Computed properties of Mg2PtSi2 (P4/mbm)

Mg2PtSi2 was modelled from Mg2IrSi2 (P4/mbm) by replacing Ir by Pt.

Our DFT code relaxed the cell in r2SCAN, with our DFT code's soft PAW datasets, plane waves to 500 eV, Gaussian smearing of 0.1 eV. A copy was also relaxed with the machine-learned potential PET-OMAD-S and mBEEF (VASP).

Computing times, on virtual CPUs of a shared AMD EPYC server
Method | k-points | One run
r2SCAN (our DFT code) | 5×5×8 | 33 s on 1 CPU
r2SCAN (VASP) | 5×5×8 | not given
r2SCAN+SOC (our DFT code) | 5×5×8 | 49 s on 2 CPUs
mBEEF (VASP) | 5×5×8 | not given
HSE06 (our DFT code) | 5×5×8 | 54 s on 4 CPUs
PET-OMAD-S | n/a | under 1 s on 1 CPU
One run is the wall time to compute the 10-atom cell from scratch, at fixed geometry with those k-points, plus any analysis of its bands, orbitals and charges, which differs between methods.

mBEEF is a meta-GGA that was fitted to molecules, solids and adsorption together. The density of states is a broadened average over interpolated bands, and can be 20% or more from the value at the Fermi level itself.

The crystal is tetragonal, P4/mbm (No. 127), with a = 6.203 Å, c = 4.353 Å. Its sites are Mg 4g (0.325, 0.175, 0); Si 4h (0.133, 0.367, 1/2); Pt 2b (0, 0, 1/2).

Property | Method and value
Formation energy (eV/atom) | r2SCAN gives −0.509, PET-OMAD-S gives −0.527, mBEEF gives −0.491
Volume per atom (Å³) | r2SCAN gives 16.75, PET-OMAD-S gives 16.48, mBEEF gives 16.41
Density of states at E_F (states/eV per atom) | r2SCAN gives 0.24, mBEEF gives 0.26

It has no band gap in r2SCAN. It has none in HSE06 either.

At 0 K, PBEsol in our DFT code finds it unstable, with imaginary vibration at the zone centre (down to 44i cm⁻¹).